Relaxed structures: CoNi3Si8

In CoNi3Si8, one Ni atom in 6 (site 1 of 2) was replaced by Mn, Ru or Au. All runs used one cell of 24 atoms, in which the atoms and the lattice relaxed.

Mn substituting for Ni (site 1 of 2) in CoNi3Si8 (Cmmm), 1 in 6, relaxed in PBEsol (VASP):
{"group": "C2/m", "cell": {"a": 13.107, "b": 7.569, "c": 7.569, "beta": 125.2}, "sites": [["Co", "4f", 0.25, 0.25, 0.5], ["Mn", "2d", 0, 0.5, 0.5], ["Ni", "2a", 0, 0, 0], ["Ni", "2b", 0, 0.5, 0], ["Ni", "2c", 0, 0, 0.5], ["Ni", "4e", 0.25, 0.25, 0], ["Si", "4i", 0.1226, 0.5, 0.8692], ["Si", "4i", 0.125, 0, 0.8732], ["Si", "4i", 0.1263, 0.5, 0.38], ["Si", "4i", 0.1286, 0, 0.3802], ["Si", "8j", 0.1243, 0.2535, 0.6206], ["Si", "8j", 0.1268, 0.2517, 0.1305]]}

Ru substituting for Ni (site 1 of 2) in CoNi3Si8 (Cmmm), 1 in 6, relaxed in PBEsol (VASP):
{"group": "C2/m", "cell": {"a": 13.23, "b": 7.606, "c": 7.613, "beta": 125.11}, "sites": [["Co", "4f", 0.25, 0.25, 0.5], ["Ni", "2a", 0, 0, 0], ["Ni", "2b", 0, 0.5, 0], ["Ni", "2d", 0, 0.5, 0.5], ["Ni", "4e", 0.25, 0.25, 0], ["Ru", "2c", 0, 0, 0.5], ["Si", "4i", 0.1244, 0.5, 0.8732], ["Si", "4i", 0.1263, 0, 0.8809], ["Si", "4i", 0.1283, 0.5, 0.379], ["Si", "4i", 0.1299, 0, 0.3761], ["Si", "8j", 0.1265, 0.249, 0.1305], ["Si", "8j", 0.1283, 0.2542, 0.6244]]}

Au substituting for Ni (site 1 of 2) in CoNi3Si8 (Cmmm), 1 in 6, relaxed in PBEsol (VASP):
{"group": "C2/m", "cell": {"a": 13.349, "b": 7.651, "c": 7.654, "beta": 124.76}, "sites": [["Au", "2a", 0, 0, 0], ["Co", "4f", 0.25, 0.25, 0.5], ["Ni", "2b", 0, 0.5, 0], ["Ni", "2c", 0, 0, 0.5], ["Ni", "2d", 0, 0.5, 0.5], ["Ni", "4e", 0.25, 0.25, 0], ["Si", "4i", 0.123, 0.5, 0.8713], ["Si", "4i", 0.1271, 0.5, 0.379], ["Si", "4i", 0.1315, 0, 0.8665], ["Si", "4i", 0.1348, 0, 0.3973], ["Si", "8j", 0.125, 0.2518, 0.621], ["Si", "8j", 0.1332, 0.2637, 0.1374]]}
